Crystal record: Cd5S2SeTe2 (C2/m)

This crystal was built from Pb5S2SeTe2 (C2/m; itself made from PbS by substitution) by replacing Pb by Cd.

r2SCAN: meta-GGA DFT (our DFT code), gave the structure
PBEsol: plane-wave DFT (our DFT code), relaxed for itself
MACE-MPA-0: machine-learned potential, relaxed for itself
SOGGA: plane-wave DFT (VASP), at the r2SCAN geometry

Computing times, on virtual CPUs of a shared AMD EPYC server
Method | k-points | One run
r2SCAN (our DFT code) | 8×8×8 | 2.8 min on 2 CPUs
r2SCAN (VASP) | 8×8×8 | not given
PBEsol (our DFT code) | 8×8×8 | 1.7 min on 2 CPUs
SOGGA (VASP) | 8×8×8 | not given
HSE06 (our DFT code) | 8×8×8 | 95 s on 16 CPUs
MACE-MPA-0 | n/a | under 1 s on 1 CPU
One run is the wall time to compute the 10-atom cell from scratch, at fixed geometry with those k-points, plus any analysis of its bands, orbitals and charges, which differs between methods.

A machine-learned potential finds that this structure, once disturbed, distorts and gains at least 22 meV per atom. The formation energy's elemental references include the S8 molecule. SOGGA is a GGA for solids, which keeps the gradient expansion to second order. The density of states is a broadened average over interpolated bands, and can be 20% or more from the value at the Fermi level itself.

Property | Method and value
Formation energy (eV/atom) | r2SCAN gives −0.562, PBEsol gives −0.401, MACE-MPA-0 gives −0.406
Volume per atom (Å³) | r2SCAN gives 24.06, PBEsol gives 23.19, MACE-MPA-0 gives 24.85
Bulk modulus (GPa) | MACE-MPA-0 gives 41
Density of states at E_F (states/eV per atom) | r2SCAN gives 0.10, PBEsol gives 0.16, SOGGA gives 0.17

It has no band gap in r2SCAN, and the states at the Fermi level are mainly Te p and Cd s. It has none in HSE06 either.

At 0 K, MACE-MPA-0 finds a vibration that is very soft or unstable.

The crystal is monoclinic (C2/m). Its primitive cell in POSCAR format:
Cd5S2SeTe2
1.0
0 -4.0646 0
-6.7834 2.0323 0.0279
-1.8141 2.0323 -8.7175
S Se Te Cd
2 1 2 5
Direct
0.2926 0.9028 0.6825
0.7074 0.0972 0.3175
0.5 0.5 0.5
0.0998 0.3032 0.8965
0.9002 0.6968 0.1035
0.1072 0.8035 0.4108
0.8928 0.1965 0.5892
0.7103 0.6461 0.7744
0.5 0 0
0.2897 0.3539 0.2256